Relaxed structures: YScAg4

Biaxial strain was applied to YScAg4 in the (010) plane. Positive strain is tensile. Indices refer to the conventional cell of the ordered crystal (C2/m). On the tetragonal axes of the simpler crystal in which Sc and Y aren't told apart, (010) is of the type {100}. The atoms and the rest of the lattice relaxed, so that the only stress is the imposed one.

YScAg4 (C2/m), relaxed in r2SCAN+SOC (our DFT code):
{"group": "C2/m", "cell": {"a": 9.725, "b": 3.623, "c": 7.284, "beta": 111.58}, "sites": [["Ag", "4i", 0.1672, 0.5, 0.8188], ["Ag", "4i", 0.1683, 0.5, 0.3457], ["Sc", "2c", 0, 0, 0.5], ["Y", "2a", 0, 0, 0]]}

YScAg4 (C2/m), relaxed in OFR2 (VASP):
{"group": "C2/m", "cell": {"a": 9.646, "b": 3.593, "c": 7.219, "beta": 111.63}, "sites": [["Ag", "4i", 0.1674, 0.5, 0.8198], ["Ag", "4i", 0.1684, 0.5, 0.3453], ["Sc", "2c", 0, 0, 0.5], ["Y", "2a", 0, 0, 0]]}

YScAg4 (C2/m), relaxed in HSE06 (our DFT code):
{"group": "C2/m", "cell": {"a": 9.779, "b": 3.679, "c": 7.244, "beta": 111.4}, "sites": [["Ag", "4i", 0.1672, 0.5, 0.8191], ["Ag", "4i", 0.168, 0.5, 0.3457], ["Sc", "2c", 0, 0, 0.5], ["Y", "2a", 0, 0, 0]]}

YScAg4 (C2/m), relaxed in LDA (SIESTA):
{"group": "C2/m", "cell": {"a": 9.538, "b": 3.542, "c": 7.107, "beta": 111.57}, "sites": [["Ag", "4i", 0.1682, 0.5, 0.3457], ["Ag", "4i", 0.1683, 0.5, 0.8202], ["Sc", "2c", 0, 0, 0.5], ["Y", "2a", 0, 0, 0]]}

YScAg4 (C2/m), +0.5% biaxial strain in the (010) plane, relaxed in r2SCAN (our DFT code):
{"group": "C2/m", "cell": {"a": 9.778, "b": 3.602, "c": 7.321, "beta": 111.59}, "sites": [["Ag", "4i", 0.1675, 0.5, 0.8191], ["Ag", "4i", 0.1684, 0.5, 0.3457], ["Sc", "2c", 0, 0, 0.5], ["Y", "2a", 0, 0, 0]]}

YScAg4 (C2/m), +0.5% biaxial strain in the (010) plane, relaxed in PBEsol (our DFT code):
{"group": "C2/m", "cell": {"a": 9.668, "b": 3.565, "c": 7.244, "beta": 111.65}, "sites": [["Ag", "4i", 0.1678, 0.5, 0.8201], ["Ag", "4i", 0.1682, 0.5, 0.3453], ["Sc", "2c", 0, 0, 0.5], ["Y", "2a", 0, 0, 0]]}

YScAg4 (C2/m), +0.5% biaxial strain in the (010) plane, relaxed in r2SCAN+SOC (our DFT code):
{"group": "C2/m", "cell": {"a": 9.774, "b": 3.601, "c": 7.32, "beta": 111.58}, "sites": [["Ag", "4i", 0.1675, 0.5, 0.8191], ["Ag", "4i", 0.1683, 0.5, 0.3457], ["Sc", "2c", 0, 0, 0.5], ["Y", "2a", 0, 0, 0]]}

YScAg4 (C2/m), +0.5% biaxial strain in the (010) plane, relaxed in HSE06 (our DFT code):
{"group": "C2/m", "cell": {"a": 9.828, "b": 3.656, "c": 7.281, "beta": 111.4}, "sites": [["Ag", "4i", 0.1675, 0.5, 0.8194], ["Ag", "4i", 0.168, 0.5, 0.3457], ["Sc", "2c", 0, 0, 0.5], ["Y", "2a", 0, 0, 0]]}

YScAg4 (C2/m), +0.5% biaxial strain in the (010) plane, relaxed in LDA (SIESTA):
{"group": "C2/m", "cell": {"a": 9.586, "b": 3.517, "c": 7.144, "beta": 111.57}, "sites": [["Ag", "4i", 0.1682, 0.5, 0.3457], ["Ag", "4i", 0.1686, 0.5, 0.8205], ["Sc", "2c", 0, 0, 0.5], ["Y", "2a", 0, 0, 0]]}

YScAg4 (C2/m), +1% biaxial strain in the (010) plane, relaxed in r2SCAN (our DFT code):
{"group": "C2/m", "cell": {"a": 9.827, "b": 3.581, "c": 7.358, "beta": 111.59}, "sites": [["Ag", "4i", 0.1678, 0.5, 0.8194], ["Ag", "4i", 0.1684, 0.5, 0.3457], ["Sc", "2c", 0, 0, 0.5], ["Y", "2a", 0, 0, 0]]}

YScAg4 (C2/m), +1% biaxial strain in the (010) plane, relaxed in PBEsol (our DFT code):
{"group": "C2/m", "cell": {"a": 9.717, "b": 3.542, "c": 7.28, "beta": 111.65}, "sites": [["Ag", "4i", 0.1681, 0.5, 0.8204], ["Ag", "4i", 0.1683, 0.5, 0.3453], ["Sc", "2c", 0, 0, 0.5], ["Y", "2a", 0, 0, 0]]}

YScAg4 (C2/m), +1% biaxial strain in the (010) plane, relaxed in r2SCAN+SOC (our DFT code):
{"group": "C2/m", "cell": {"a": 9.823, "b": 3.579, "c": 7.356, "beta": 111.58}, "sites": [["Ag", "4i", 0.1678, 0.5, 0.8193], ["Ag", "4i", 0.1684, 0.5, 0.3457], ["Sc", "2c", 0, 0, 0.5], ["Y", "2a", 0, 0, 0]]}

YScAg4 (C2/m), +1% biaxial strain in the (010) plane, relaxed in HSE06 (our DFT code):
{"group": "C2/m", "cell": {"a": 9.877, "b": 3.634, "c": 7.317, "beta": 111.4}, "sites": [["Ag", "4i", 0.1679, 0.5, 0.8197], ["Ag", "4i", 0.168, 0.5, 0.3457], ["Sc", "2c", 0, 0, 0.5], ["Y", "2a", 0, 0, 0]]}

YScAg4 (C2/m), +1% biaxial strain in the (010) plane, relaxed in LDA (SIESTA):
{"group": "C2/m", "cell": {"a": 9.634, "b": 3.492, "c": 7.179, "beta": 111.57}, "sites": [["Ag", "4i", 0.1682, 0.5, 0.3457], ["Ag", "4i", 0.1689, 0.5, 0.8208], ["Sc", "2c", 0, 0, 0.5], ["Y", "2a", 0, 0, 0]]}

YScAg4 (C2/m), +1.5% biaxial strain in the (010) plane, relaxed in r2SCAN (our DFT code):
{"group": "C2/m", "cell": {"a": 9.875, "b": 3.559, "c": 7.394, "beta": 111.59}, "sites": [["Ag", "4i", 0.1682, 0.5, 0.8197], ["Ag", "4i", 0.1684, 0.5, 0.3458], ["Sc", "2c", 0, 0, 0.5], ["Y", "2a", 0, 0, 0]]}

YScAg4 (C2/m), +1.5% biaxial strain in the (010) plane, relaxed in PBEsol (our DFT code):
{"group": "C2/m", "cell": {"a": 9.765, "b": 3.52, "c": 7.316, "beta": 111.65}, "sites": [["Ag", "4i", 0.1683, 0.5, 0.3453], ["Ag", "4i", 0.1685, 0.5, 0.8206], ["Sc", "2c", 0, 0, 0.5], ["Y", "2a", 0, 0, 0]]}

YScAg4 (C2/m), +1.5% biaxial strain in the (010) plane, relaxed in r2SCAN+SOC (our DFT code):
{"group": "C2/m", "cell": {"a": 9.871, "b": 3.559, "c": 7.393, "beta": 111.58}, "sites": [["Ag", "4i", 0.1681, 0.5, 0.8196], ["Ag", "4i", 0.1684, 0.5, 0.3458], ["Sc", "2c", 0, 0, 0.5], ["Y", "2a", 0, 0, 0]]}

YScAg4 (C2/m), +1.5% biaxial strain in the (010) plane, relaxed in OFR2 (VASP):
{"group": "C2/m", "cell": {"a": 9.79, "b": 3.528, "c": 7.326, "beta": 111.63}, "sites": [["Ag", "4i", 0.1684, 0.5, 0.8207], ["Ag", "4i", 0.1685, 0.5, 0.3453], ["Sc", "2c", 0, 0, 0.5], ["Y", "2a", 0, 0, 0]]}

YScAg4 (C2/m), +1.5% biaxial strain in the (010) plane, relaxed in HSE06 (our DFT code):
{"group": "C2/m", "cell": {"a": 9.926, "b": 3.612, "c": 7.353, "beta": 111.4}, "sites": [["Ag", "4i", 0.168, 0.5, 0.3457], ["Ag", "4i", 0.1682, 0.5, 0.82], ["Sc", "2c", 0, 0, 0.5], ["Y", "2a", 0, 0, 0]]}

YScAg4 (C2/m), +1.5% biaxial strain in the (010) plane, relaxed in LDA (SIESTA):
{"group": "C2/m", "cell": {"a": 9.681, "b": 3.469, "c": 7.215, "beta": 111.57}, "sites": [["Ag", "4i", 0.1682, 0.5, 0.3457], ["Ag", "4i", 0.1693, 0.5, 0.821], ["Sc", "2c", 0, 0, 0.5], ["Y", "2a", 0, 0, 0]]}

YScAg4 (C2/m), +1.5% biaxial strain in the (010) plane, other dimensions held, relaxed in r2SCAN (our DFT code):
{"group": "C2/m", "cell": {"a": 9.875, "b": 3.625, "c": 7.394, "beta": 111.59}, "sites": [["Ag", "4i", 0.1672, 0.5, 0.8184], ["Ag", "4i", 0.1683, 0.5, 0.3459], ["Sc", "2c", 0, 0, 0.5], ["Y", "2a", 0, 0, 0]]}

YScAg4 (C2/m), +1.5% biaxial strain in the (010) plane, other dimensions held, relaxed in PBEsol (our DFT code):
{"group": "C2/m", "cell": {"a": 9.765, "b": 3.589, "c": 7.316, "beta": 111.65}, "sites": [["Ag", "4i", 0.1675, 0.5, 0.8194], ["Ag", "4i", 0.1682, 0.5, 0.3455], ["Sc", "2c", 0, 0, 0.5], ["Y", "2a", 0, 0, 0]]}

YScAg4 (C2/m), +1.5% biaxial strain in the (010) plane, other dimensions held, relaxed in r2SCAN+SOC (our DFT code):
{"group": "C2/m", "cell": {"a": 9.871, "b": 3.623, "c": 7.393, "beta": 111.58}, "sites": [["Ag", "4i", 0.1671, 0.5, 0.8183], ["Ag", "4i", 0.1683, 0.5, 0.3459], ["Sc", "2c", 0, 0, 0.5], ["Y", "2a", 0, 0, 0]]}

YScAg4 (C2/m), +1.5% biaxial strain in the (010) plane, other dimensions held, relaxed in HSE06 (our DFT code):
{"group": "C2/m", "cell": {"a": 9.926, "b": 3.679, "c": 7.353, "beta": 111.4}, "sites": [["Ag", "4i", 0.1672, 0.5, 0.8186], ["Ag", "4i", 0.1678, 0.5, 0.3459], ["Sc", "2c", 0, 0, 0.5], ["Y", "2a", 0, 0, 0]]}

YScAg4 (C2/m), +1.5% biaxial strain in the (010) plane, other dimensions held, relaxed in LDA (SIESTA):
{"group": "C2/m", "cell": {"a": 9.681, "b": 3.542, "c": 7.215, "beta": 111.57}, "sites": [["Ag", "4i", 0.1682, 0.5, 0.346], ["Ag", "4i", 0.1683, 0.5, 0.8197], ["Sc", "2c", 0, 0, 0.5], ["Y", "2a", 0, 0, 0]]}
